Relaxed structures: HfZrTi2O8

In HfZrTi2O8, one O atom in 16 (site 3 of 8) was replaced by N or P. All runs used one cell of 24 atoms, in which the atoms and the lattice relaxed.

N substituting for O (site 3 of 8) in HfZrTi2O8 (Pm), 1 in 16, spin-polarized, relaxed in PBE (VASP):
24
Lattice="6.2939 -3.9044 0.0019 -6.2939 -3.9044 -0.0019 0.2262 3.9044 -9.358" pbc="T T T"
O 3.105 -1.952 -8.563
O -3.126 -1.952 -8.537
Hf -3.015 0.004 -7.961
Hf 3.279 -0.004 -7.96
O -1.392 -3.944 -6.904
O 1.648 -3.912 -6.852
O -1.392 0.04 -6.904
O 1.648 0.008 -6.852
Ti 0.129 -3.906 -5.888
Ti 0.129 0.002 -5.888
O 0.037 -1.952 -5.505
O 0.087 1.952 -5.439
O 0.181 -3.891 -3.913
O 0.181 -0.013 -3.913
Ti 0.024 -1.952 -3.55
Ti 0.121 -5.857 -3.494
O -1.51 -1.952 -2.567
O -1.388 -5.857 -2.523
N 1.608 -1.952 -2.492
O -4.687 -1.952 -2.435
Zr -3.06 -1.952 -1.37
Zr 3.302 -1.952 -1.351
O -2.89 -3.907 -0.719
O 3.404 -3.901 -0.718

P substituting for O (site 3 of 8) in HfZrTi2O8 (Pm), 1 in 16, spin-polarized, relaxed in PBE (VASP):
24
Lattice="5.9485 -3.8972 0.1079 -5.9485 -3.8972 -0.1079 0.0536 3.8972 -9.3058" pbc="T T T"
O -2.668 -1.949 -8.59
O 3.021 -1.949 -8.481
Hf -2.588 0.032 -8.029
Hf 3.361 -0.032 -7.921
O -0.86 -4.001 -7.149
O -0.86 0.104 -7.149
O -3.93 -0.032 -6.614
O 2.019 0.032 -6.506
Ti 0.358 -3.912 -5.812
Ti 0.358 0.014 -5.812
O 0.179 -1.949 -5.486
O 0.268 1.949 -5.331
O -0.08 -3.866 -3.868
O -0.08 -0.031 -3.868
Ti -0.502 -1.949 -3.656
Ti -0.201 -5.846 -3.456
O -2.26 -1.949 -3.341
O 4.01 -1.949 -2.831
O 0.966 -5.846 -2.038
Zr -3.11 -1.949 -1.52
P 0.204 -1.949 -1.299
Zr 2.806 -1.949 -1.259
O -2.858 -3.888 -0.881
O 3.09 -3.906 -0.773
